Computed properties of CsYTl2F6 (R3)

This crystal was derived from CsYTl2Cl6 (R3) by replacing Cl by F.

The geometry is from r2SCAN (our DFT code, 500 eV cutoff) under symmetry constraints. Single-point runs followed with G0W0@PBE (VASP). Values from PBEsol (our DFT code) follow a separate relaxation.

Computing times, on virtual CPUs of a shared AMD EPYC server
Method | k-points | One run
r2SCAN (our DFT code) | 5×5×5 | 50 s on 1 CPU
PBEsol (our DFT code) | 5×5×5 | 31 s on 1 CPU
r2SCAN+SOC (our DFT code) | 5×5×5 | 1.8 min on 1 CPU
r2SCAN0 (our DFT code) | 3×3×3 | 93 s on 1 CPU
HSE06 (VASP) | 3×3×3 | not given
G0W0@PBE (VASP) | 2×2×2 | not given
evGW@r2SCAN (VASP) | 2×2×2 | not given
G0W0+BSE (VASP) | 4×4×4 | not given
One run is the wall time to compute the 10-atom cell from scratch, at fixed geometry with those k-points, plus any analysis of its bands, orbitals and charges, which differs between methods. Semilocal runs correct the energies, forces and stresses of r2SCAN0 (our DFT code) and HSE06 (VASP) for a coarse k-mesh, and a single run's time leaves them out. The time of a method with +BSE in its name includes its semilocal bands and screening, but not the run whose gap it borrows.

The G0W0@PBE gap is rough, as its basis and k-mesh aren't fully converged. Spin-orbit coupling is left out of the properties listed below, though the crystal holds Tl.

Method | Band gap (eV) | Formation energy (eV/atom) | Volume per atom (Å³) | Mean static permittivity
r2SCAN | 4.90 | −3.098 | 22.10 | 14.7
G0W0@PBE | 6.91 | n/a | n/a | n/a
PBEsol | 4.38 | −2.855 | 22.12 | 13.4

In r2SCAN the gap is indirect; the valence edge is mainly Tl s and F p; the conduction edge is mainly Tl p. evGW@r2SCAN tends to overestimate gaps. The self-consistent evGW@r2SCAN in the program VASP gives a band gap of 7.93 eV. Local-orbital LDA in the program CP2K disagrees on the volume per atom, giving 20.36 Å³. Excitons were added by the Bethe-Salpeter equation (G0W0+BSE, in VASP), on PBEsol bands moved rigidly to the gap of G0W0@PBE. In tests, such excitons' binding energies lay up to 35% above those of published calculations. The ions are held still. In a polar crystal their screening weakens the real binding, at times severalfold if it is well under 1 eV. The equation's k-mesh and limited bands can put its refractive index 5% off, or 10% near the absorption edge. Too narrow a borrowed gap puts the excitons too low by as much, and an index too high. In G0W0+BSE, the lowest direct exciton's binding energy is 1.04 eV, the lowest bright exciton's energy is 6.00 eV and the mean refractive index at 589 nm is 1.71. The binding energy counts from the smallest direct gap, and that exciton is bright.

At 0 K, r2SCAN finds no imaginary vibration at the zone centre, though the machine-learned potential PET-MAD-S 1.6 finds a vibration that is very soft or unstable.

The crystal is trigonal (R3). Its primitive cell in extended XYZ format, in Å:
10
Lattice="3.4272 1.9787 5.4313 -3.4272 1.9787 5.4313 0 -3.9574 5.4313" pbc="T T T"
F -1.163 -1.488 9.096
F -0.707 1.751 9.096
F 1.87 -0.264 9.096
F 0.89 -1.388 6.578
F -1.647 -0.077 6.578
F 0.757 1.465 6.578
Y 0 0 8.041
Cs 0 0 0.158
Tl 0 0 12.614
Tl 0 0 4.408